Relaxed structures: MoReS2Te2

In MoReS2Te2, every Mo atom was replaced by Ti, Zr or W. Each began in the structure of MoReS2Te2, and the atoms and the lattice relaxed within its symmetry.

MoReS2Te2 (P-6m2), unstable to distortion according to a learned potential, relaxed in PBE+D3(BJ) (VASP):
{"group": "P-6m2", "cell": {"a": 3.374, "c": 12.643}, "sites": [["Mo", "1e", "2/3", "1/3", 0], ["Re", "1d", "1/3", "2/3", 0.5], ["S", "2i", "2/3", "1/3", 0.388], ["Te", "2h", "1/3", "2/3", 0.1476]]}

TiReS2Te2 (P-6m2), unstable to distortion according to a learned potential, relaxed in PBE+D3(BJ) (VASP):
{"group": "P-6m2", "cell": {"a": 3.382, "c": 12.778}, "sites": [["Re", "1d", "1/3", "2/3", 0.5], ["S", "2i", "2/3", "1/3", 0.3891], ["Te", "2h", "1/3", "2/3", 0.1505], ["Ti", "1e", "2/3", "1/3", 0]]}

ZrReS2Te2 (P-6m2), unstable to distortion according to a learned potential, relaxed in PBE+D3(BJ) (VASP):
{"group": "P-6m2", "cell": {"a": 3.359, "c": 13.374}, "sites": [["Re", "1d", "1/3", "2/3", 0.5], ["S", "2i", "2/3", "1/3", 0.3933], ["Te", "2h", "1/3", "2/3", 0.1645], ["Zr", "1e", "2/3", "1/3", 0]]}

WReS2Te2 (P-6m2), unstable to distortion according to a learned potential, relaxed in PBE+D3(BJ) (VASP):
{"group": "P-6m2", "cell": {"a": 3.378, "c": 12.638}, "sites": [["Re", "1d", "1/3", "2/3", 0.5], ["S", "2i", "2/3", "1/3", 0.3881], ["Te", "2h", "1/3", "2/3", 0.1486], ["W", "1e", "2/3", "1/3", 0]]}

ZrReS2Te2 (P-6m2), held on the lattice of MoReS2Te2, relaxed in PBE+D3(BJ) (VASP):
{"group": "P-6m2", "cell": {"a": 3.374, "c": 12.643}, "sites": [["Re", "1d", "1/3", "2/3", 0.5], ["S", "2i", "2/3", "1/3", 0.3882], ["Te", "2h", "1/3", "2/3", 0.169], ["Zr", "1e", "2/3", "1/3", 0]]}
